Magnetic moments of Ba3Fe2Si4O14 (C2)

The starting structure is that of Ba3Fe2Ge4O14 (C2), with Ge replaced by Si.

Method
VASP relaxed the atoms and the lattice in PBE+U, with PBE PAW potentials (O, Si, Fe_pv, Ba_sv_GW), a 520 eV cutoff, Gaussian smearing of 0.05 eV, U = 5.3 eV on Fe d and 3×3×4 k-points along the computed cell's own vectors. r2SCAN was run once at that geometry, with no U, from the same starting spins. The spins are collinear and spin–orbit coupling is left out, so no moment has an orbital part. An atom's moment is the part within a sphere round it, so the atoms' moments needn't add up to the cell's. In a test, such moments on V to Ni lay typically 0.2 to 0.4 μB from measured ordered moments. In a test, a search of spin orders like the one below ended with antiparallel spins for three in four known antiferromagnets, and with parallel ones for seven in eight ferromagnets.

Computing times, on virtual CPUs of a shared server
Method | k-points | Work | Runs | Total CPU time
PBE+U (VASP) | 3×3×4 | 1 cell of 23 atoms, relaxed | 6 | 2.5 h
r2SCAN (VASP) | 3×3×4 | 1 cell of 23 atoms, fixed geometry | 1 | 52 min
A total includes any relaxation, mostly from another method's geometry, and further runs for band edges, spin states, other properties or references, whose cells and meshes can differ.

The PBE+U formation energy is against the pure elements, each relaxed by the same method but with no U on Fe. It includes the fitted corrections of Wang et al. (2021) that the Materials Project uses: −0.687 eV for each O and −2.256 eV for each Fe. In a test on known compounds, such values lay typically 0.05 eV per atom from measured enthalpies, and over 0.18 in one case of ten. It doesn't show whether the crystal is stable against other compounds.

Structure
The crystal is monoclinic (C2). Its 23-atom cell in fractional coordinates:
a, b, c = 8.461, 8.461, 5.293 Å; α, β, γ = 91.73°, 91.73°, 57.39°
O 0.1008 0.76 0.784
O 0.7692 0.1133 0.8006
O 0.092 0.0986 0.6823
O 0.9014 0.908 0.3177
O 0.8867 0.2308 0.1994
O 0.24 0.8992 0.216
O 0.6762 0.6704 0.2028
O 0.3296 0.3238 0.7972
O 0.1464 0.5388 0.3863
O 0.5174 0.2975 0.3657
O 0.2845 0.1762 0.362
O 0.8238 0.7155 0.638
O 0.7025 0.4826 0.6343
O 0.4612 0.8536 0.6137
Si 0.254 0.0063 0.4679
Si 0.9937 0.746 0.5321
Si 0.6666 0.6722 0.5048
Si 0.3278 0.3334 0.4952
Fe 0.9996 0.0004 0
Fe 0.7875 0.2125 0.5
Ba 0.4546 0.5454 0
Ba 0.5857 0.0011 0.0173
Ba 0.9989 0.4143 0.9827

Spin moments in μB, in the same order of atoms:
PBE+U: 0.06 −0.02 0.01 0.01 −0.02 0.06 0.00 0.00 0.00 −0.05 0.00 0.00 −0.05 0.00 0.01 0.01 0.00 0.00 4.28 −4.25 0.00 0.00 0.00
r2SCAN: 0.07 −0.03 0.01 0.01 −0.03 0.07 0.00 0.00 0.00 −0.07 0.00 0.00 −0.07 0.00 0.01 0.01 0.00 0.00 4.09 −4.04 0.00 0.00 0.00

Results
Property | Method and value
Net spin moment of the 23-atom cell | PBE+U gives 0.00 μB, r2SCAN gives 0.00 μB
Formation energy | PBE+U gives −3.009 eV/atom
Volume | PBE+U gives 13.87 Å³ per atom

In PBE+U the state given has antiparallel spins that cancel, and a gap at the computed k-points. Its spins started with sizes of 5 μB on Fe. The crystal was first relaxed from a start with parallel spins, and one other pattern of signs was then tried at that geometry. That lay 64 meV per atom of Fe below the first state, so it was relaxed in its turn and is the one given. The first had parallel spins, with a net moment of 10.00 μB for this cell. An order that wasn't tried may lie lower. The relaxation kept the symmetry of the atoms and their starting spins. Any distortions of under 0.02 Å were then averaged out.